Crystal record: ZrPdSn (P63mc)

This crystal was modelled from ZrPdSn (F-43m) by relaxing it anew from a structure of space group P63mc.

Structure relaxed by r2SCAN in the program VASP. Relaxed separately: PBEsol (Quantum ESPRESSO), the machine-learned potential PET-OMAD-S and MS1 (VASP).

Computing times, on virtual CPUs of a shared Intel Xeon server
Method | k-points | One run
r2SCAN (VASP) | 10×10×6 | not given
r2SCAN (GPAW) | 10×10×6 | 2.1 min on 8 CPUs
PBEsol (Quantum ESPRESSO) | 10×10×6 | not given
r2SCAN+rVV10 (VASP) | 10×10×6 | not given
MS1 (VASP) | 10×10×6 | not given
HSE06 (VASP) | 10×10×6 | not given
PET-OMAD-S | n/a | under 1 s on 1 CPU
PBEsol+DMFT (w2dynamics) | 12×12×6 | not given
One run is the wall time to compute the 6-atom cell from scratch, at fixed geometry with those k-points, plus any analysis of its bands, orbitals and charges, which differs between methods. HSE06 (VASP) takes its exact exchange from every second k-point along each axis. DMFT's k-points and times are for primitive cells, which can have fewer atoms, and one run covers its bands and all the iterations of its loop.

MS1 is a meta-GGA “made simple”, with one fitted parameter. The density of states is a broadened average over interpolated bands, and can be 20% or more from the value at the Fermi level itself.

Property | Method and value
Formation energy (eV/atom) | r2SCAN gives −0.792, PBEsol gives −0.798, PET-OMAD-S gives −0.787, MS1 gives −0.892
Volume per atom (Å³) | r2SCAN gives 20.32, PBEsol gives 19.63, PET-OMAD-S gives 19.62, MS1 gives 19.95
Bulk modulus (GPa) | PET-OMAD-S gives 113
Density of states at E_F (states/eV per atom) | r2SCAN gives 0.25, PBEsol gives 0.29, MS1 gives 0.26

It has no band gap in r2SCAN, and the states at the Fermi level are mainly Zr d and Pd d. It has none in HSE06 either. Dynamical mean-field theory (PBEsol+DMFT in w2dynamics; U = 5.1 eV and J = 0.7 eV on Pd d) describes the paramagnet at 600 K. Such results depend on U and J. The paramagnet is a Fermi liquid. It has a mass enhancement of 1.0 and no large unscreened d moment.

At 0 K, PET-OMAD-S finds no imaginary vibration in a supercell of 48 atoms. In r2SCAN another structure, of space group F-43m, lies 81 meV/atom lower.

data_ZrPdSn
_symmetry_space_group_name_H-M 'P63mc'
_symmetry_Int_Tables_number 186
_cell_length_a 4.503
_cell_length_b 4.503
_cell_length_c 6.942
_cell_angle_alpha 90
_cell_angle_beta 90
_cell_angle_gamma 120
loop_
_atom_site_label
_atom_site_fract_x
_atom_site_fract_y
_atom_site_fract_z
Zr1 0 0 0.0043
Pd1 0.3333 0.6667 0.159
Sn1 0.6667 0.3333 0.2662